Relaxed structures: WMo2

Shear strain was applied to WMo2 between [100] and [001]. The strain is the decrease of the right angle between them, in hundredths of a radian. Indices refer to the conventional cell of the ordered crystal (Fmmm). On the cubic axes of the simpler crystal in which Mo and W aren't told apart, [001] is of the type <110> and [100] is of the type <100>. Only the atoms relaxed in the strained cells.

WMo2 (Fmmm), +1.2% shear strain between [100] and [001], relaxed in PBEsol (VASP):
{"group": "C2/m", "cell": {"a": 3.141, "b": 4.444, "c": 6.822, "beta": 102.62}, "sites": [["Mo", "4i", 0.1668, 0.5, 0.334], ["W", "2a", 0, 0, 0]]}

WMo2 (Fmmm), +2.4% shear strain between [100] and [001], relaxed in PBEsol (VASP):
{"group": "C2/m", "cell": {"a": 3.142, "b": 4.444, "c": 6.804, "beta": 101.97}, "sites": [["Mo", "4i", 0.1666, 0.5, 0.334], ["W", "2a", 0, 0, 0]]}

WMo2 (Fmmm), +3.6% shear strain between [100] and [001], relaxed in PBEsol (VASP):
{"group": "C2/m", "cell": {"a": 3.142, "b": 4.444, "c": 6.786, "beta": 101.31}, "sites": [["Mo", "4i", 0.1663, 0.5, 0.334], ["W", "2a", 0, 0, 0]]}
